Relaxed structures: HgSb2

Films of HgSb2 with (110) faces were cut to different thicknesses. Each has the bulk's composition, and bare surfaces. The in-plane lattice was held at the bulk's, and all atoms relaxed.

HgSb2 (I41/amd), relaxed in r2SCAN:
{"group": "I4_1/amd", "origin": 2, "cell": {"a": 5.863, "c": 9.569}, "sites": [["Hg", "4b", 0, 0.25, 0.375], ["Sb", "8e", 0, 0.25, 0.0315]]}

HgSb2 (I41/amd), relaxed in PBEsol:
{"group": "I4_1/amd", "origin": 2, "cell": {"a": 5.798, "c": 9.307}, "sites": [["Hg", "4b", 0, 0.25, 0.375], ["Sb", "8e", 0, 0.25, 0.0397]]}

The (110) surface of HgSb2 (I41/amd), 4.1 Å film, relaxed in r2SCAN:
6
Lattice="6.3315 -0.0545 0 -0.8484 6.2747 0 0 0 15.0504" pbc="T T F"
Sb 0.909 2.619 6.222
Sb 4.574 3.601 6.222
Hg 0 0 6.791
Hg 3.166 -0.027 8.26
Sb 4.075 2.592 8.828
Sb 1.408 3.629 8.828

The (110) surface of HgSb2 (I41/amd), 4.1 Å film, relaxed in PBEsol:
6
Lattice="6.202 -0.0018 0 -0.7799 6.1527 0 0 0 15.0504" pbc="T T F"
Sb 0.958 2.565 6.227
Sb 4.464 3.586 6.227
Hg 0 0 6.856
Hg 3.101 -0.001 8.195
Sb 4.059 2.564 8.823
Sb 1.363 3.587 8.823

The (110) surface of HgSb2 (I41/amd), 6.2 Å film, relaxed in r2SCAN:
9
Lattice="6.3315 -0.0545 0 -0.8484 6.2747 0 0 0 17.1007" pbc="T T F"
Hg 3.166 -0.027 6.51
Sb 0.713 2.307 6.577
Sb 4.771 3.913 6.577
Hg 0 0 8.55
Sb 4.145 1.873 8.55
Sb 1.338 4.347 8.55
Sb 2.199 0.996 10.524
Sb 3.284 5.224 10.524
Hg -0.424 3.137 10.591

The (110) surface of HgSb2 (I41/amd), 6.2 Å film, relaxed in PBEsol:
9
Lattice="6.202 -0.0018 0 -0.7799 6.1527 0 0 0 17.1007" pbc="T T F"
Hg 3.101 -0.001 6.532
Sb 0.696 2.146 6.581
Sb 4.726 4.005 6.581
Hg 0 0 8.55
Sb 3.996 1.943 8.55
Sb 1.426 4.208 8.55
Sb 2.041 0.96 10.52
Sb 3.381 5.191 10.52
Hg -0.39 3.076 10.568

The (110) surface of HgSb2 (I41/amd), 8.2 Å film, relaxed in r2SCAN:
12
Lattice="6.3315 -0.0545 0 -0.8484 6.2747 0 0 0 19.1511" pbc="T T F"
Sb 0.901 2.603 5.62
Sb 4.582 3.617 5.62
Hg 0 0 6.207
Hg 3.166 -0.027 7.695
Sb 4.082 2.591 8.221
Sb 1.401 3.629 8.221
Sb 1.825 0.492 10.931
Sb 3.658 5.728 10.931
Hg 2.742 3.11 11.456
Hg -0.424 3.137 12.945
Sb 5.006 0.48 13.531
Sb 0.477 5.74 13.531

The (110) surface of HgSb2 (I41/amd), 8.2 Å film, relaxed in PBEsol:
12
Lattice="6.202 -0.0018 0 -0.7799 6.1527 0 0 0 19.1511" pbc="T T F"
Sb 0.946 2.544 5.775
Sb 4.476 3.607 5.775
Hg 0 0 6.421
Hg 3.101 -0.001 7.732
Sb 4.068 2.56 8.367
Sb 1.354 3.591 8.367
Sb 1.744 0.515 10.784
Sb 3.678 5.636 10.784
Hg 2.711 3.075 11.419
Hg -0.39 3.076 12.731
Sb 4.866 0.53 13.376
Sb 0.556 5.621 13.376

The (110) surface of HgSb2 (I41/amd), 10.3 Å film, relaxed in r2SCAN:
15
Lattice="6.3315 -0.0545 0 -0.8484 6.2747 0 0 0 21.2015" pbc="T T F"
Sb 0.494 2.043 6.398
Sb 4.99 4.178 6.398
Hg 3.166 -0.027 7.09
Sb 4.058 2.355 8.402
Sb 1.425 3.866 8.402
Hg 0 0 8.591
Sb 2.083 0.927 10.601
Hg -0.424 3.137 10.601
Sb 3.4 5.293 10.601
Hg 2.742 3.11 12.611
Sb 5.417 1.156 12.8
Sb 0.066 5.064 12.8
Hg 3.166 -0.027 14.112
Sb 0.777 2.364 14.804
Sb 4.706 3.856 14.804

The (110) surface of HgSb2 (I41/amd), 10.3 Å film, relaxed in PBEsol:
15
Lattice="6.202 -0.0018 0 -0.7799 6.1527 0 0 0 21.2015" pbc="T T F"
Sb 0.462 1.866 6.492
Sb 4.96 4.285 6.492
Hg 3.101 -0.001 6.947
Sb 4.03 2.327 8.407
Sb 1.392 3.824 8.407
Hg 0 0 8.708
Sb 2.013 0.958 10.601
Hg -0.39 3.076 10.601
Sb 3.409 5.193 10.601
Hg 2.711 3.075 12.494
Sb 5.294 1.213 12.795
Sb 0.128 4.938 12.795
Hg 3.101 -0.001 14.255
Sb 0.918 2.383 14.71
Sb 4.504 3.768 14.71
